Relaxed structures: KCrF3

In KCrF3, every Cr atom was replaced by Fe or Ni. Each began in the structure of KCrF3, and the atoms and the lattice relaxed within its symmetry.

KCrF3 (I4/mcm), spin-polarized, unstable to distortion according to a learned potential, relaxed in PBEsol (our DFT code):
{"group": "I4/mcm", "cell": {"a": 5.829, "c": 8.242}, "sites": [["Cr", "4c", 0, 0, 0], ["F", "4a", 0, 0, 0.25], ["F", "8h", 0.246, 0.254, 0.5], ["K", "4b", 0, 0.5, 0.25]]}

KCrF3 (I4/mcm), spin-polarized, unstable to distortion according to a learned potential, relaxed in vdW-DF-C09 (SIESTA):
{"group": "I4/mcm", "cell": {"a": 5.808, "c": 8.213}, "sites": [["Cr", "4c", 0, 0, 0], ["F", "4a", 0, 0, 0.25], ["F", "8h", 0.2445, 0.2555, 0.5], ["K", "4b", 0, 0.5, 0.25]]}

KFeF3 (I4/mcm), spin-polarized, relaxed in PBEsol (our DFT code):
{"group": "I4/mcm", "cell": {"a": 5.776, "c": 8.168}, "sites": [["F", "4a", 0, 0, 0.25], ["F", "8h", 0.2475, 0.2525, 0], ["Fe", "4c", 0, 0, 0], ["K", "4b", 0, 0.5, 0.25]]}

KFeF3 (I4/mcm), spin-polarized, relaxed in vdW-DF-C09 (SIESTA):
{"group": "I4/mcm", "cell": {"a": 5.757, "c": 8.145}, "sites": [["F", "4a", 0, 0, 0.25], ["F", "8h", 0.2407, 0.2593, 0], ["Fe", "4c", 0, 0, 0], ["K", "4b", 0, 0.5, 0.25]]}

KNiF3 (I4/mcm), spin-polarized, not the ground state, relaxed in PBEsol (our DFT code):
{"group": "I4/mcm", "cell": {"a": 5.658, "c": 8.004}, "sites": [["F", "4a", 0, 0, 0.25], ["F", "8h", 0.246, 0.254, 0], ["K", "4b", 0, 0.5, 0.25], ["Ni", "4c", 0, 0, 0]]}

KNiF3 (I4/mcm), spin-polarized, not the ground state, relaxed in vdW-DF-C09 (SIESTA):
{"group": "I4/mcm", "cell": {"a": 5.637, "c": 8.026}, "sites": [["F", "4a", 0, 0, 0.25], ["F", "8h", 0.2283, 0.2717, 0], ["K", "4b", 0, 0.5, 0.25], ["Ni", "4c", 0, 0, 0]]}
